Crystal record: Ag2Cu3In (P-62m)

Ag2Cu3In was built from Au2Cu3In (P-62m; itself made from Au by substitution) by replacing Au by Ag.

Our DFT code relaxed the cell in r2SCAN, with our DFT code's soft PAW datasets, plane waves to 500 eV, Gaussian smearing of 0.1 eV. A copy was also relaxed with PBEsol (our DFT code).

Computing times, on virtual CPUs of a shared AMD EPYC server
Method | k-points | One run
r2SCAN (our DFT code) | 9×9×9 | 74 s on 1 CPU
PBEsol (our DFT code) | 9×9×9 | 40 s on 1 CPU
rSCAN (GPAW) | 9×9×9 | not given
HSE06 (our DFT code) | 7×7×7 | 72 s on 4 CPUs
HISS (our DFT code) | 7×7×7 | 72 s on 4 CPUs
One run is the wall time to compute the 6-atom cell from scratch, at fixed geometry with those k-points, plus any analysis of its bands, orbitals and charges, which differs between methods.

The plasma energy is the unscreened one, from the bands' slopes on the Fermi surface, which was sampled on a fine grid of its own, and not on the k-mesh. It is not the plasmon's energy, which is shifted by transitions between bands. Among metals that have been measured, Drude fits to optical data mostly come within 10% of such values for simple and noble metals. They are up to about 40% lower for transition metals and their compounds, and lower still for strongly correlated ones. The mean over directions is a root mean square. The resistivity is only the part that phonons cause in a perfect, ordered crystal, by the Boltzmann equation with harmonic phonons and no thermal expansion. In tests, half of 74 compounds measured 1.1 to 2 times r2SCAN's value, or 1.2 to 2.1 times PBEsol's, in part from their defects. A quarter measured more, carbides often several times as much, and a few about a third less than was computed. The mean over directions is the inverse of the mean conductivity, and is near a polycrystal's value.

The crystal is hexagonal (P-62m). Its primitive cell in POSCAR format:
Ag2Cu3In
1.0
4.8683 0 0
-2.4341 4.2161 0
0 0 4.428
Cu In Ag
3 1 2
Direct
0.6644 0.6644 0
0 0.3356 0
0.3356 0 0
0 0 0.5
0.6667 0.3333 0.5
0.3333 0.6667 0.5

Property | r2SCAN | PBEsol
Formation energy (eV/atom) | 0.103 | 0.084
Volume per atom (Å³) | 15.15 | 14.81
Resistivity from phonons at 300 K (mean over directions), in μΩ cm | n/a | 6.93
Drude plasma energy (mean over directions), in eV | 7.79 | 7.71

It has no band gap in r2SCAN. It has none in HSE06 or HISS either. TM in the program VASP has no result, as its relaxation didn't settle in 14 steps.

At 0 K, PBEsol finds no imaginary vibration in a supercell of 162 atoms, though the machine-learned potential PET-MAD-S 1.6 finds it unstable, with imaginary vibration in a supercell of 48 atoms (down to 35i cm⁻¹). In r2SCAN it is unstable against its elements.